Crystal record: AgFe2GaTe4 (P1)

This crystal was modelled from AgFe2GaTe4 (I-42m) by rearranging the Fe and Ga atoms into a pattern of space group P1.

PBEsol: plane-wave DFT, gave the structure
PET-OMat-S: machine-learned potential, relaxed for itself

Computing times, on virtual CPUs of a shared Intel Xeon server
Method | k-points | One run
PBEsol | 4×4×4 | 2.8 min on 8 CPUs
HSE06 | 4×4×4 | 12 min on 16 CPUs
PET-OMat-S | n/a | under 1 s on 1 CPU
PBEsol+DMFT (w2dynamics) | 6×6×4 | not given
One run is the wall time to compute the 16-atom cell from scratch, at fixed geometry with those k-points, plus any analysis of its bands, orbitals and charges, which differs between methods. DMFT's k-points and times are for primitive cells, which can have fewer atoms, and one run covers its bands and all the iterations of its loop.

Bulk AgFe2GaTe4 (P1 order) was computed with parallel spins. At its relaxed geometry under PBEsol, the lower of two antiparallel starts ends about 195 meV per magnetic atom lower, so the moment, gap and stability given are not the ground state's.

The crystal is triclinic (P1). Its primitive cell in extended XYZ format, in Å:
16
Lattice="-3.0194 3.0079 -6.0125 3.0352 -3.0362 -6.0349 -6.0446 -6.0342 -0.0064" pbc="T T T"
Fe -6.047 -3.046 -3.039
Fe -0.003 -3.005 -2.995
Fe -3.031 -6.038 -3.036
Fe -6.058 -6.017 -6.029
Ga -2.985 -0.001 -2.992
Ga -6.014 -0.054 -6.015
Ag -5.966 -6.04 -0.091
Ag -3.075 -3.039 -5.943
Te -4.559 -7.401 -7.539
Te -4.551 -1.515 -7.651
Te -4.495 -4.513 -10.429
Te -1.372 -1.483 -4.502
Te -7.437 -4.635 -7.644
Te -1.554 -4.623 -7.58
Te -4.643 -4.655 -4.431
Te -1.564 -1.466 -10.491

Formation energy (eV/atom): PBEsol gives 0.106, PET-OMat-S gives 0.012
Spin moment per atom (μB): PBEsol gives 0.82
Volume per atom (Å³): PBEsol gives 27.51, PET-OMat-S gives 30.02
Bulk modulus (GPa): PET-OMat-S gives 39

It has no band gap in PBEsol, and the states at the Fermi level are mainly Fe d. Dynamical mean-field theory (PBEsol+DMFT in w2dynamics; U = 6.6 eV and J = 0.82 eV on Fe d; a static U of 2 eV on Te p) describes the paramagnet at 600 K. Such results depend on U and J, and some true Mott insulators stay metals. The paramagnet is a bad metal, in which d electrons of Fe scatter too strongly to form quasiparticles, so it has no mass enhancement. It has unscreened d moments of up to 2.7 μB.

At 0 K, PET-OMat-S finds no imaginary vibration at the zone centre. In PBEsol another ordering, of space group C2, lies 6 meV/atom lower.